Relaxed structures: CdGeP2

Biaxial strain was applied to CdGeP2 in the (001) plane. Positive strain is tensile. The atoms and the rest of the lattice relaxed, so that the only stress is the imposed one.

CdGeP2 (I-42d), relaxed in LDA (VASP):
{"group": "I-42d", "cell": {"a": 5.676, "c": 10.832}, "sites": [["Cd", "4a", 0, 0, 0], ["Ge", "4b", 0, 0, 0.5], ["P", "8d", 0.2224, 0.75, 0.625]]}

CdGeP2 (I-42d), +1.5% biaxial strain in the (001) plane, relaxed in HSE06 (VASP):
{"group": "I-42d", "cell": {"a": 5.848, "c": 10.648}, "sites": [["Cd", "4a", 0, 0, 0], ["Ge", "4b", 0, 0, 0.5], ["P", "8d", 0.2142, 0.75, 0.625]]}

CdGeP2 (I-42d), +1.5% biaxial strain in the (001) plane, relaxed in PBEsol (GPAW):
{"group": "I-42d", "cell": {"a": 5.799, "c": 10.673}, "sites": [["Cd", "4a", 0, 0, 0], ["Ge", "4b", 0, 0, 0.5], ["P", "8d", 0.2205, 0.75, 0.625]]}

CdGeP2 (I-42d), +1.5% biaxial strain in the (001) plane, relaxed in r2SCAN (VASP):
{"group": "I-42d", "cell": {"a": 5.848, "c": 10.64}, "sites": [["Cd", "4a", 0, 0, 0], ["Ge", "4b", 0, 0, 0.5], ["P", "8d", 0.2149, 0.75, 0.625]]}

CdGeP2 (I-42d), +3% biaxial strain in the (001) plane, relaxed in HSE06 (VASP):
{"group": "I-42d", "cell": {"a": 5.934, "c": 10.454}, "sites": [["Cd", "4a", 0, 0, 0], ["Ge", "4b", 0, 0, 0.5], ["P", "8d", 0.213, 0.75, 0.625]]}

CdGeP2 (I-42d), +3% biaxial strain in the (001) plane, relaxed in PBEsol (GPAW):
{"group": "I-42d", "cell": {"a": 5.884, "c": 10.47}, "sites": [["Cd", "4a", 0, 0, 0], ["Ge", "4b", 0, 0, 0.5], ["P", "8d", 0.2195, 0.75, 0.625]]}

CdGeP2 (I-42d), +3% biaxial strain in the (001) plane, relaxed in r2SCAN (VASP):
{"group": "I-42d", "cell": {"a": 5.934, "c": 10.44}, "sites": [["Cd", "4a", 0, 0, 0], ["Ge", "4b", 0, 0, 0.5], ["P", "8d", 0.2138, 0.75, 0.625]]}

CdGeP2 (I-42d), +4.5% biaxial strain in the (001) plane, relaxed in HSE06 (VASP):
{"group": "I-42d", "cell": {"a": 6.021, "c": 10.249}, "sites": [["Cd", "4a", 0, 0, 0], ["Ge", "4b", 0, 0, 0.5], ["P", "8d", 0.2117, 0.75, 0.625]]}

CdGeP2 (I-42d), +4.5% biaxial strain in the (001) plane, relaxed in PBEsol (GPAW):
{"group": "I-42d", "cell": {"a": 5.97, "c": 10.258}, "sites": [["Cd", "4a", 0, 0, 0], ["Ge", "4b", 0, 0, 0.5], ["P", "8d", 0.2183, 0.75, 0.625]]}

CdGeP2 (I-42d), +4.5% biaxial strain in the (001) plane, relaxed in r2SCAN (VASP):
{"group": "I-42d", "cell": {"a": 6.02, "c": 10.228}, "sites": [["Cd", "4a", 0, 0, 0], ["Ge", "4b", 0, 0, 0.5], ["P", "8d", 0.2125, 0.75, 0.625]]}

CdGeP2 (I-42d), +4.5% biaxial strain in the (001) plane, relaxed in LDA (VASP):
{"group": "I-42d", "cell": {"a": 5.931, "c": 10.225}, "sites": [["Cd", "4a", 0, 0, 0], ["Ge", "4b", 0, 0, 0.5], ["P", "8d", 0.2195, 0.75, 0.625]]}

CdGeP2 (I-42d), +4.5% biaxial strain in the (001) plane, other dimensions held, relaxed in HSE06 (VASP):
{"group": "I-42d", "cell": {"a": 6.021, "c": 10.836}, "sites": [["Cd", "4a", 0, 0, 0], ["Ge", "4b", 0, 0, 0.5], ["P", "8d", 0.2119, 0.75, 0.625]]}

CdGeP2 (I-42d), +4.5% biaxial strain in the (001) plane, other dimensions held, relaxed in PBEsol (GPAW):
{"group": "I-42d", "cell": {"a": 5.97, "c": 10.867}, "sites": [["Cd", "4a", 0, 0, 0], ["Ge", "4b", 0, 0, 0.5], ["P", "8d", 0.2185, 0.75, 0.625]]}

CdGeP2 (I-42d), +4.5% biaxial strain in the (001) plane, other dimensions held, relaxed in r2SCAN (VASP):
{"group": "I-42d", "cell": {"a": 6.02, "c": 10.831}, "sites": [["Cd", "4a", 0, 0, 0], ["Ge", "4b", 0, 0, 0.5], ["P", "8d", 0.2128, 0.75, 0.625]]}
